Relaxed structures: NbW3

In NbW3, a fraction x of the W atoms was replaced by Mo. Every composition used one cell of 8 atoms with 6 of these sites, and the atoms and the lattice relaxed.

NbW3 (P4/mmm), relaxed in TM (VASP):
{"group": "P4/mmm", "cell": {"a": 4.512, "c": 3.191}, "sites": [["Nb", "1a", 0, 0, 0], ["W", "1c", 0.5, 0.5, 0], ["W", "2e", 0, 0.5, 0.5]]}

NbW3 (P4/mmm), relaxed in WC (SIESTA):
{"group": "P4/mmm", "cell": {"a": 4.508, "c": 3.19}, "sites": [["Nb", "1a", 0, 0, 0], ["W", "1c", 0.5, 0.5, 0], ["W", "2e", 0, 0.5, 0.5]]}

NbMoW2 (P4/mmm), relaxed in r2SCAN (our DFT code):
{"group": "P4/mmm", "cell": {"a": 4.513, "c": 3.193}, "sites": [["Mo", "1c", 0.5, 0.5, 0], ["Nb", "1a", 0, 0, 0], ["W", "2e", 0, 0.5, 0.5]]}

NbMoW2 (P4/mmm), relaxed in PBEsol (our DFT code):
{"group": "P4/mmm", "cell": {"a": 4.487, "c": 3.173}, "sites": [["Mo", "1c", 0.5, 0.5, 0], ["Nb", "1a", 0, 0, 0], ["W", "2e", 0, 0.5, 0.5]]}

NbMoW2 (P4/mmm), relaxed in HSE06 (our DFT code):
{"group": "P4/mmm", "cell": {"a": 4.501, "c": 3.18}, "sites": [["Mo", "1c", 0.5, 0.5, 0], ["Nb", "1a", 0, 0, 0], ["W", "2e", 0, 0.5, 0.5]]}

NbMo2W (P4/mmm), relaxed in TM (VASP):
{"group": "P4/mmm", "cell": {"a": 4.502, "c": 3.18}, "sites": [["Mo", "2e", 0, 0.5, 0.5], ["Nb", "1a", 0, 0, 0], ["W", "1c", 0.5, 0.5, 0]]}

NbMo2W (P4/mmm), relaxed in WC (SIESTA):
{"group": "P4/mmm", "cell": {"a": 4.495, "c": 3.175}, "sites": [["Mo", "2e", 0, 0.5, 0.5], ["Nb", "1a", 0, 0, 0], ["W", "1c", 0.5, 0.5, 0]]}

NbMo3 (P4/mmm), relaxed in TM (VASP):
{"group": "P4/mmm", "cell": {"a": 4.497, "c": 3.179}, "sites": [["Mo", "1c", 0.5, 0.5, 0], ["Mo", "2e", 0, 0.5, 0.5], ["Nb", "1a", 0, 0, 0]]}
